Computed properties of CaAuAl (P4/nmm)

CaAuAl was derived from CaPtAl (P4/nmm) by replacing Pt by Au.

Our DFT code relaxed the cell in r2SCAN, with our DFT code's soft PAW datasets, plane waves to 500 eV, Gaussian smearing of 0.1 eV. A copy was also relaxed with the hybrid HSE06 (our DFT code).

Computing times, on virtual CPUs of a shared Intel Xeon server
Method | k-points | One run
r2SCAN (our DFT code) | 9×9×6 | 46 s on 1 CPU
OFR2 (VASP) | 9×9×6 | not given
r2SCAN+SOC (our DFT code) | 9×9×6 | 2.1 min on 2 CPUs
HSE06 (our DFT code) | 7×7×5 | 55 s on 4 CPUs
One run is the wall time to compute the 6-atom cell from scratch, at fixed geometry with those k-points, plus any analysis of its bands, orbitals and charges, which differs between methods.

The plasma energy is the unscreened one, from the bands' slopes on the Fermi surface, which was sampled on a fine grid of its own, and not on the k-mesh. It is not the plasmon's energy, which is shifted by transitions between bands. Among metals that have been measured, Drude fits to optical data mostly come within 10% of such values for simple and noble metals. They are up to about 40% lower for transition metals and their compounds, and lower still for strongly correlated ones. The mean over directions is a root mean square, and can be far from the value in any one direction: here the values in the basal plane and along c differ by a factor of up to 2.4. Spin-orbit coupling can matter with Au: in tests on metals with 5d elements, it lowered the plasma energy by 5% typically and 17% at most. The resistivity is only the part that phonons cause in a perfect, ordered crystal, by the Boltzmann equation with harmonic phonons and no thermal expansion. In tests, half of 74 compounds measured 1.1 to 2 times r2SCAN's value, or 1.2 to 2.1 times PBEsol's, in part from their defects. A quarter measured more, carbides often several times as much, and a few about a third less than was computed. Spin-orbit coupling is left out, and can matter with Au: in tests with Ta, W, Re, Ir and Pt, leaving it out put the resistivity 4 to 36% low. The mean over directions is the inverse of the mean conductivity, and is near a polycrystal's value. HSE06 tends to make a metal's bands too wide and its moments too large, so a GGA is often nearer to measurement.

The crystal is tetragonal (P4/nmm). Its primitive cell in POSCAR format:
CaAuAl
1.0
4.3094 0 0
0 4.3094 0
0 0 7.134
Al Ca Au
2 2 2
Direct
0 0 0
0.5 0.5 0
0.5 0 0.3473
0 0.5 0.6527
0.5 0 0.7924
0 0.5 0.2076

At 0 K, r2SCAN finds no imaginary vibration in a supercell of 108 atoms.

Method | Formation energy (eV/atom) | Volume per atom (Å³) | Resistivity from phonons at 300 K (mean over directions), in μΩ cm | Drude plasma energy (mean over directions), in eV
r2SCAN | −0.713 | 22.08 | 14.7 | 5.41
HSE06 | −0.659 | 22.45 | n/a | n/a

It has no band gap in r2SCAN. It has none in HSE06 either.